Relaxed structures: MgCu2HfTe4

Biaxial strain was applied to MgCu2HfTe4 in the (001) plane. Positive strain is tensile. The atoms and the rest of the lattice relaxed, so that the only stress is the imposed one.

MgCu2HfTe4 (I-42m), relaxed in r2SCAN+D3(BJ):
{"group": "I-42m", "cell": {"a": 6.191, "c": 12.247}, "sites": [["Cu", "4d", 0, 0.5, 0.25], ["Hf", "2b", 0, 0, 0.5], ["Mg", "2a", 0, 0, 0], ["Te", "8i", 0.2467, 0.2467, 0.3633]]}

MgCu2HfTe4 (I-42m), -1% biaxial strain in the (001) plane, relaxed in r2SCAN:
{"group": "I-42m", "cell": {"a": 6.169, "c": 12.47}, "sites": [["Cu", "4d", 0, 0.5, 0.25], ["Hf", "2b", 0, 0, 0.5], ["Mg", "2a", 0, 0, 0], ["Te", "8i", 0.2463, 0.2463, 0.3636]]}

MgCu2HfTe4 (I-42m), -1% biaxial strain in the (001) plane, relaxed in PBEsol:
{"group": "I-42m", "cell": {"a": 6.102, "c": 12.396}, "sites": [["Cu", "4d", 0, 0.5, 0.25], ["Hf", "2b", 0, 0, 0.5], ["Mg", "2a", 0, 0, 0], ["Te", "8i", 0.2457, 0.2457, 0.3618]]}

MgCu2HfTe4 (I-42m), -2% biaxial strain in the (001) plane, relaxed in r2SCAN:
{"group": "I-42m", "cell": {"a": 6.107, "c": 12.626}, "sites": [["Cu", "4d", 0, 0.5, 0.25], ["Hf", "2b", 0, 0, 0.5], ["Mg", "2a", 0, 0, 0], ["Te", "8i", 0.2465, 0.2465, 0.3637]]}

MgCu2HfTe4 (I-42m), -2% biaxial strain in the (001) plane, relaxed in PBEsol:
{"group": "I-42m", "cell": {"a": 6.041, "c": 12.558}, "sites": [["Cu", "4d", 0, 0.5, 0.25], ["Hf", "2b", 0, 0, 0.5], ["Mg", "2a", 0, 0, 0], ["Te", "8i", 0.2459, 0.2459, 0.3619]]}

MgCu2HfTe4 (I-42m), -3% biaxial strain in the (001) plane, relaxed in r2SCAN:
{"group": "I-42m", "cell": {"a": 6.045, "c": 12.783}, "sites": [["Cu", "4d", 0, 0.5, 0.25], ["Hf", "2b", 0, 0, 0.5], ["Mg", "2a", 0, 0, 0], ["Te", "8i", 0.2467, 0.2467, 0.3637]]}

MgCu2HfTe4 (I-42m), -3% biaxial strain in the (001) plane, relaxed in PBEsol:
{"group": "I-42m", "cell": {"a": 5.979, "c": 12.719}, "sites": [["Cu", "4d", 0, 0.5, 0.25], ["Hf", "2b", 0, 0, 0.5], ["Mg", "2a", 0, 0, 0], ["Te", "8i", 0.2461, 0.2461, 0.362]]}

MgCu2HfTe4 (I-42m), -3% biaxial strain in the (001) plane, relaxed in r2SCAN+D3(BJ):
{"group": "I-42m", "cell": {"a": 6.006, "c": 12.723}, "sites": [["Cu", "4d", 0, 0.5, 0.25], ["Hf", "2b", 0, 0, 0.5], ["Mg", "2a", 0, 0, 0], ["Te", "8i", 0.2473, 0.2473, 0.3635]]}

MgCu2HfTe4 (I-42m), -3% biaxial strain in the (001) plane, other dimensions held, relaxed in r2SCAN:
{"group": "I-42m", "cell": {"a": 6.045, "c": 12.313}, "sites": [["Cu", "4d", 0, 0.5, 0.25], ["Hf", "2b", 0, 0, 0.5], ["Mg", "2a", 0, 0, 0], ["Te", "8i", 0.2482, 0.2482, 0.3628]]}

MgCu2HfTe4 (I-42m), -3% biaxial strain in the (001) plane, other dimensions held, relaxed in PBEsol:
{"group": "I-42m", "cell": {"a": 5.979, "c": 12.235}, "sites": [["Cu", "4d", 0, 0.5, 0.25], ["Hf", "2b", 0, 0, 0.5], ["Mg", "2a", 0, 0, 0], ["Te", "8i", 0.2478, 0.2478, 0.3613]]}
